Nb2Rh3Zn (P4/mmm)

The starting structure is a calculated one from the Alexandria database (agm003438158).

Method
We optimised the atoms and lattice with plane-wave r2SCAN in our DFT code, keeping the symmetry. We then ran the hybrid HSE06 (our DFT code) on the result. For comparison we relaxed it with PBEsol (our DFT code) and the machine-learned potential SevenNet-l3i5.

Computing times, on virtual CPUs of a shared AMD EPYC server
Method | k-points | One run
r2SCAN (our DFT code) | 13×13×4 | 38 s on 1 CPU
r2SCAN (VASP) | 13×13×4 | not given
PBEsol (our DFT code) | 13×13×4 | 34 s on 1 CPU
r2SCAN+SOC (our DFT code) | 13×13×4 | 72 s on 1 CPU
v2-sregTM (VASP) | 13×13×4 | not given
HISS (our DFT code) | 12×12×4 | 44 s on 8 CPUs
HSE06 (our DFT code) | 12×12×4 | 32 s on 8 CPUs
SevenNet-l3i5 | n/a | under 1 s on 1 CPU
One run is the wall time to compute the 6-atom cell from scratch, at fixed geometry with those k-points, plus any analysis of its bands, orbitals and charges, which differs between methods.

HSE06 tends to make a metal's bands too wide and its moments too large, so a GGA is often nearer to measurement. The density of states is a broadened average over interpolated bands, and can be 20% or more from the value at the Fermi level itself.

Properties
Formation energy (eV/atom): r2SCAN gives −0.479, PBEsol gives −0.442, SevenNet-l3i5 gives −0.432
Volume per atom (Å³): r2SCAN gives 14.90, PBEsol gives 14.65, SevenNet-l3i5 gives 15.50
Bulk modulus (GPa): PBEsol gives 225, SevenNet-l3i5 gives 182
Density of states at E_F (states/eV per atom): r2SCAN gives 0.77, HSE06 gives 0.63, PBEsol gives 0.79
Shear modulus (GPa): PBEsol gives 82, SevenNet-l3i5 gives 46
Debye temperature from elasticity (K): PBEsol gives 380, SevenNet-l3i5 gives 290
Highest phonon at Γ (cm⁻¹): PBEsol gives 233, SevenNet-l3i5 gives 225

It has no band gap in r2SCAN, and the states at the Fermi level are mainly Nb d and Rh d. It has none in HISS or HSE06 either.

Stability
At 0 K, PBEsol finds no imaginary vibration at the zone centre.

Structure
data_Nb2Rh3Zn
_symmetry_space_group_name_H-M 'P4/mmm'
_symmetry_Int_Tables_number 123
_cell_length_a 2.902
_cell_length_b 2.902
_cell_length_c 10.618
_cell_angle_alpha 90
_cell_angle_beta 90
_cell_angle_gamma 90
loop_
_atom_site_label
_atom_site_fract_x
_atom_site_fract_y
_atom_site_fract_z
Zn1 0 0 0.5
Nb1 0 0 0.1791
Rh1 0.5 0.5 0
Rh2 0.5 0.5 0.3481